Crystal record: RuPtPd2Si4 (Pm)

RuPtPd2Si4 was modelled from CoPtNi2Si4 (Pm; itself made from NiSi by substitution) by replacing Ni by Pd, then replacing Co by Ru.

VASP relaxed the cell in PBE, with PBE PAW potentials (Si, Ru_pv, Pd, Pt), a 500 eV cutoff, Gaussian smearing of 0.1 eV. A copy was also relaxed with the machine-learned potential PET-OMat-S.

Computing times, on virtual CPUs of a shared server
Method | k-points | One run
PBE (VASP) | 7×11×6 | 4.1 min on 1 CPU
PET-OMat-S | n/a | under 1 s on 1 CPU
One run is the wall time to compute the 8-atom cell from scratch, at fixed geometry with those k-points, plus any analysis of its bands, orbitals and charges, which differs between methods.

The density of states is a broadened average over interpolated bands, and can be 20% or more from the value at the Fermi level itself.

Property | PBE | PET-OMat-S
Formation energy (eV/atom) | −0.613 | −0.600
Volume per atom (Å³) | 14.73 | 14.79
Bulk modulus (GPa) | n/a | 159
Density of states at E_F (states/eV per atom) | 0.37 | n/a

It has no band gap in PBE, and the states at the Fermi level are mainly Ru d and Pd d. Local-orbital BLYP in the program SIESTA disagrees on the formation energy, giving −0.429 eV/atom.

At 0 K, PET-OMat-S finds no imaginary vibration in a supercell of 16 atoms.

The crystal is monoclinic (Pm). Its primitive cell in POSCAR format:
RuPtPd2Si4
1.0
-0.0412 0 -5.6511
0 3.3172 0
6.2874 0 -0.0121
Si Ru Pd Pt
4 1 2 1
Direct
0.8276 0.5 0.571
0.1707 0 0.4421
0.3071 0.5 0.9268
0.6861 0 0.0607
0.0035 0 0.8058
0.5046 0 0.6911
0.5006 0.5 0.3027
0.9998 0.5 0.1999